Relaxed structures: InGa3Al2As6

In InGa3Al2As6, every As atom was replaced by P or Sb. Each began in the structure of InGa3Al2As6, and the atoms and the lattice relaxed within its symmetry.

InGa3Al2As6 (P3m1), relaxed in r2SCAN (VASP):
{"group": "P3m1", "cell": {"a": 4.061, "c": 19.915}, "sites": [["Al", "1b", "1/3", "2/3", 0.8336], ["Al", "1c", "2/3", "1/3", 0.1605], ["As", "1a", 0, 0, 0.3841], ["As", "1a", 0, 0, 0.8731], ["As", "1b", "1/3", "2/3", 0.1998], ["As", "1b", "1/3", "2/3", 0.7102], ["As", "1c", "2/3", "1/3", 0.0371], ["As", "1c", "2/3", "1/3", 0.5465], ["Ga", "1a", 0, 0, 0.5067], ["Ga", "1a", 0, 0, 0.9966], ["Ga", "1c", "2/3", "1/3", 0.6696], ["In", "1b", "1/3", "2/3", 0.3322]]}

InGa3Al2As6 (P3m1), relaxed in LDA (CP2K):
{"group": "P3m1", "cell": {"a": 4.028, "c": 19.737}, "sites": [["Al", "1b", "1/3", "2/3", 0.8336], ["Al", "1c", "2/3", "1/3", 0.1606], ["As", "1a", 0, 0, 0.384], ["As", "1a", 0, 0, 0.873], ["As", "1b", "1/3", "2/3", 0.1997], ["As", "1b", "1/3", "2/3", 0.7101], ["As", "1c", "2/3", "1/3", 0.0371], ["As", "1c", "2/3", "1/3", 0.5465], ["Ga", "1a", 0, 0, 0.5068], ["Ga", "1a", 0, 0, 0.9966], ["Ga", "1c", "2/3", "1/3", 0.6698], ["In", "1b", "1/3", "2/3", 0.3321]]}

InGa3Al2P6 (P3m1), relaxed in r2SCAN (VASP):
{"group": "P3m1", "cell": {"a": 3.911, "c": 19.19}, "sites": [["Al", "1b", "1/3", "2/3", 0.8333], ["Al", "1c", "2/3", "1/3", 0.16], ["Ga", "1a", 0, 0, 0.5073], ["Ga", "1a", 0, 0, 0.9962], ["Ga", "1c", "2/3", "1/3", 0.6699], ["In", "1b", "1/3", "2/3", 0.3324], ["P", "1a", 0, 0, 0.3849], ["P", "1a", 0, 0, 0.8729], ["P", "1b", "1/3", "2/3", 0.1995], ["P", "1b", "1/3", "2/3", 0.7101], ["P", "1c", "2/3", "1/3", 0.0367], ["P", "1c", "2/3", "1/3", 0.5469]]}

InGa3Al2P6 (P3m1), relaxed in PBE (VASP):
{"group": "P3m1", "cell": {"a": 3.945, "c": 19.349}, "sites": [["Al", "1b", "1/3", "2/3", 0.8335], ["Al", "1c", "2/3", "1/3", 0.16], ["Ga", "1a", 0, 0, 0.5071], ["Ga", "1a", 0, 0, 0.9964], ["Ga", "1c", "2/3", "1/3", 0.6701], ["In", "1b", "1/3", "2/3", 0.3321], ["P", "1a", 0, 0, 0.3845], ["P", "1a", 0, 0, 0.8729], ["P", "1b", "1/3", "2/3", 0.1991], ["P", "1b", "1/3", "2/3", 0.7105], ["P", "1c", "2/3", "1/3", 0.0369], ["P", "1c", "2/3", "1/3", 0.5469]]}

InGa3Al2P6 (P3m1), relaxed in LDA (CP2K):
{"group": "P3m1", "cell": {"a": 3.878, "c": 19.015}, "sites": [["Al", "1b", "1/3", "2/3", 0.8334], ["Al", "1c", "2/3", "1/3", 0.1601], ["Ga", "1a", 0, 0, 0.5073], ["Ga", "1a", 0, 0, 0.9964], ["Ga", "1c", "2/3", "1/3", 0.6698], ["In", "1b", "1/3", "2/3", 0.3322], ["P", "1a", 0, 0, 0.3848], ["P", "1a", 0, 0, 0.873], ["P", "1b", "1/3", "2/3", 0.1995], ["P", "1b", "1/3", "2/3", 0.71], ["P", "1c", "2/3", "1/3", 0.0367], ["P", "1c", "2/3", "1/3", 0.5468]]}

InGa3Al2Sb6 (P3m1), relaxed in PBE (VASP):
{"group": "P3m1", "cell": {"a": 4.451, "c": 21.804}, "sites": [["Al", "1b", "1/3", "2/3", 0.8336], ["Al", "1c", "2/3", "1/3", 0.161], ["Ga", "1a", 0, 0, 0.5061], ["Ga", "1a", 0, 0, 0.9971], ["Ga", "1c", "2/3", "1/3", 0.6696], ["In", "1b", "1/3", "2/3", 0.3321], ["Sb", "1a", 0, 0, 0.3829], ["Sb", "1a", 0, 0, 0.8735], ["Sb", "1b", "1/3", "2/3", 0.201], ["Sb", "1b", "1/3", "2/3", 0.7097], ["Sb", "1c", "2/3", "1/3", 0.0373], ["Sb", "1c", "2/3", "1/3", 0.5461]]}

InGa3Al2Sb6 (P3m1), relaxed in LDA (CP2K):
{"group": "P3m1", "cell": {"a": 4.344, "c": 21.27}, "sites": [["Al", "1b", "1/3", "2/3", 0.8334], ["Al", "1c", "2/3", "1/3", 0.1612], ["Ga", "1a", 0, 0, 0.5063], ["Ga", "1a", 0, 0, 0.9972], ["Ga", "1c", "2/3", "1/3", 0.6692], ["In", "1b", "1/3", "2/3", 0.3324], ["Sb", "1a", 0, 0, 0.3831], ["Sb", "1a", 0, 0, 0.8736], ["Sb", "1b", "1/3", "2/3", 0.2013], ["Sb", "1b", "1/3", "2/3", 0.7092], ["Sb", "1c", "2/3", "1/3", 0.0371], ["Sb", "1c", "2/3", "1/3", 0.5459]]}

InGa3Al2P6 (P3m1), held on the lattice of InGa3Al2As6, relaxed in r2SCAN (VASP):
{"group": "P3m1", "cell": {"a": 4.061, "c": 19.914}, "sites": [["Al", "1b", "1/3", "2/3", 0.8333], ["Al", "1c", "2/3", "1/3", 0.1601], ["Ga", "1a", 0, 0, 0.5065], ["Ga", "1a", 0, 0, 0.9963], ["Ga", "1c", "2/3", "1/3", 0.6695], ["In", "1b", "1/3", "2/3", 0.3335], ["P", "1a", 0, 0, 0.384], ["P", "1a", 0, 0, 0.873], ["P", "1b", "1/3", "2/3", 0.1998], ["P", "1b", "1/3", "2/3", 0.7102], ["P", "1c", "2/3", "1/3", 0.0371], ["P", "1c", "2/3", "1/3", 0.5466]]}

InGa3Al2P6 (P3m1), held on the lattice of InGa3Al2As6, relaxed in PBE (VASP):
{"group": "P3m1", "cell": {"a": 4.112, "c": 20.16}, "sites": [["Al", "1b", "1/3", "2/3", 0.8335], ["Al", "1c", "2/3", "1/3", 0.16], ["Ga", "1a", 0, 0, 0.5063], ["Ga", "1a", 0, 0, 0.9964], ["Ga", "1c", "2/3", "1/3", 0.6699], ["In", "1b", "1/3", "2/3", 0.3331], ["P", "1a", 0, 0, 0.3835], ["P", "1a", 0, 0, 0.8729], ["P", "1b", "1/3", "2/3", 0.1993], ["P", "1b", "1/3", "2/3", 0.7109], ["P", "1c", "2/3", "1/3", 0.0374], ["P", "1c", "2/3", "1/3", 0.5468]]}

InGa3Al2P6 (P3m1), held on the lattice of InGa3Al2As6, relaxed in LDA (CP2K):
{"group": "P3m1", "cell": {"a": 4.028, "c": 19.738}, "sites": [["Al", "1b", "1/3", "2/3", 0.8333], ["Al", "1c", "2/3", "1/3", 0.1604], ["Ga", "1a", 0, 0, 0.5065], ["Ga", "1a", 0, 0, 0.9963], ["Ga", "1c", "2/3", "1/3", 0.6694], ["In", "1b", "1/3", "2/3", 0.3334], ["P", "1a", 0, 0, 0.384], ["P", "1a", 0, 0, 0.8731], ["P", "1b", "1/3", "2/3", 0.2], ["P", "1b", "1/3", "2/3", 0.71], ["P", "1c", "2/3", "1/3", 0.0371], ["P", "1c", "2/3", "1/3", 0.5465]]}
